Relaxed structures: Hg2Zn2S3Se

In Hg2Zn2S3Se, every Hg atom was replaced by Mg, Sn or Pb. Each began in the structure of Hg2Zn2S3Se, and the atoms and the lattice relaxed within its symmetry.

Hg2Zn2S3Se (P3m1), relaxed in PBEsol (VASP):
{"group": "P3m1", "cell": {"a": 3.984, "c": 13.371}, "sites": [["Hg", "1c", "2/3", "1/3", 0.2475], ["Hg", "1c", "2/3", "1/3", 0.735], ["S", "1b", "1/3", "2/3", 0.325], ["S", "1c", "2/3", "1/3", 0.0593], ["S", "1c", "2/3", "1/3", 0.5483], ["Se", "1b", "1/3", "2/3", 0.8274], ["Zn", "1b", "1/3", "2/3", 0.0096], ["Zn", "1b", "1/3", "2/3", 0.498]]}

Pb2Zn2S3Se (P3m1), unstable to distortion according to a learned potential, relaxed in PBEsol (VASP):
{"group": "P3m1", "cell": {"a": 3.889, "c": 15.986}, "sites": [["Pb", "1c", "2/3", "1/3", 0.2491], ["Pb", "1c", "2/3", "1/3", 0.7401], ["S", "1b", "1/3", "2/3", 0.3427], ["S", "1c", "2/3", "1/3", 0.0407], ["S", "1c", "2/3", "1/3", 0.5324], ["Se", "1b", "1/3", "2/3", 0.8437], ["Zn", "1b", "1/3", "2/3", 0.0051], ["Zn", "1b", "1/3", "2/3", 0.4962]]}

Sn2Zn2S3Se (P3m1), held on the lattice of Hg2Zn2S3Se, relaxed in PBEsol (VASP):
{"group": "P3m1", "cell": {"a": 3.984, "c": 13.377}, "sites": [["S", "1b", "1/3", "2/3", 0.3377], ["S", "1c", "2/3", "1/3", 0.0363], ["S", "1c", "2/3", "1/3", 0.5228], ["Se", "1b", "1/3", "2/3", 0.8416], ["Sn", "1c", "2/3", "1/3", 0.2474], ["Sn", "1c", "2/3", "1/3", 0.734], ["Zn", "1b", "1/3", "2/3", 0.0215], ["Zn", "1b", "1/3", "2/3", 0.5087]]}
